Computed properties of Ce2GdMn6Si6 (Fmmm)

This crystal was modelled from GdMn2Si2 (I4/mmm) by replacing 66.7% of the Gd by Ce in an ordered pattern.

The geometry is from PBEsol (VASP, 500 eV cutoff) under symmetry constraints. Values from the machine-learned potential SevenNet-0 follow a separate relaxation.

Computing times, on virtual CPUs of a shared Intel Xeon server
Method | k-points | One run
PBEsol (VASP) | 6×6×6 | 17 min on 16 CPUs
SevenNet-0 | n/a | under 1 s on 1 CPU
One run is the wall time to compute the 15-atom cell from scratch, at fixed geometry with those k-points, plus any analysis of its bands, orbitals and charges, which differs between methods.

The formation energy's elemental references include antiferromagnetic fcc Mn. PBEsol: Without U the 4f levels lie too near the Fermi level. The density of states is a broadened average over interpolated bands, and can be 20% or more from the value at the Fermi level itself. The spins were started parallel, and another order may lie lower.

data_Ce2GdMn6Si6
_symmetry_space_group_name_H-M 'Fmmm'
_symmetry_Int_Tables_number 69
_cell_length_a 5.493
_cell_length_b 10.249
_cell_length_c 16.476
_cell_angle_alpha 90
_cell_angle_beta 90
_cell_angle_gamma 90
loop_
_atom_site_label
_atom_site_fract_x
_atom_site_fract_y
_atom_site_fract_z
Si1 0 0.1224 0.1662
Si2 0 0.3792 0
Mn1 0.25 0.25 0.25
Mn2 0.25 0.25 0.0826
Ce1 0 0 0.3328
Gd1 0 0 0

Property | Method and value
Formation energy (eV/atom) | PBEsol gives −0.616, SevenNet-0 gives −0.620
Spin moment per atom (μB) | PBEsol gives 1.18
Volume per atom (Å³) | PBEsol gives 15.46, SevenNet-0 gives 16.07
Bulk modulus (GPa) | SevenNet-0 gives 125
Density of states within 0.4 eV of E_F (states/eV per atom) | PBEsol gives 1.28

It has no band gap in PBEsol, and the states at the Fermi level are mainly Ce f and Mn d.

At 0 K, SevenNet-0 finds no imaginary vibration in a supercell of 60 atoms.